Crystal record: TiSeSN3Cl2 (P-1)

This crystal was derived from VS2N3Cl2 (P-1) by replacing 50% of the S by Se in an ordered pattern, then replacing V by Ti.

How was it computed?
The geometry is from r2SCAN+rVV10 (VASP, 520 eV cutoff) under symmetry constraints. Values from rev-vdW-DF2 (VASP) follow a separate relaxation.

Computing times, on virtual CPUs of a shared Intel Xeon server
Method | k-points | One run
r2SCAN+rVV10 (VASP) | 4×4×3 | not given
rev-vdW-DF2 (VASP) | 4×4×3 | not given
LAK (VASP) | 4×4×3 | not given
r2SCANh (VASP) | 3×2×2 | not given
HSE06 (VASP) | 3×2×2 | not given
PBEsol+DMFT (w2dynamics) | 6×6×4 | 17 min on 8 CPUs
One run is the wall time to compute the 16-atom cell from scratch, at fixed geometry with those k-points, plus any analysis of its bands, orbitals and charges, which differs between methods. DMFT's k-points and times are for primitive cells, which can have fewer atoms, and one run covers its bands and all the iterations of its loop.

An atom moved by 1.4 Å as the cell relaxed, so its bonds may not be those that it was built with. The cell's proportions changed by 45% as it relaxed. The formation energy's elemental references include the S8 molecule.

Where are the atoms?
data_TiSeSN3Cl2
_symmetry_space_group_name_H-M 'P-1'
_symmetry_Int_Tables_number 2
_cell_length_a 5.792
_cell_length_b 6.957
_cell_length_c 8.208
_cell_angle_alpha 89.13
_cell_angle_beta 79.78
_cell_angle_gamma 73.19
loop_
_atom_site_label
_atom_site_fract_x
_atom_site_fract_y
_atom_site_fract_z
N1 0.0658 0.1481 0.3719
N2 0.0852 0.3665 0.1029
N3 0.62 0.4112 0.3105
S1 0.2181 0.2029 0.2119
Se1 0.7401 0.2443 0.4483
Cl1 0.2538 0.1951 0.7279
Cl2 0.3356 0.7279 0.0549
Ti1 0.7353 0.5336 0.1207

Ti has 3 Cl at 2.30 to 2.51 and 3 N at 1.88 to 2.15 Å.

What does the calculation predict?
Property | Method and value
Formation energy (eV/atom) | r2SCAN+rVV10 gives −0.508, rev-vdW-DF2 gives −0.438
Volume per atom (Å³) | r2SCAN+rVV10 gives 19.46, rev-vdW-DF2 gives 19.36

It has no band gap in r2SCAN+rVV10. Dynamical mean-field theory (PBEsol+DMFT in w2dynamics; U = 4.6 eV and J = 0.57 eV on Ti d; a static U of 4 eV on Cl p and 6 eV on N p and 3 eV on S p and 3 eV on Se p) describes the paramagnet at 600 K. Such results depend on U and J, and some true Mott insulators stay metals. The paramagnet is a Fermi liquid. It has a mass enhancement of 1.0 and no large unscreened d moment.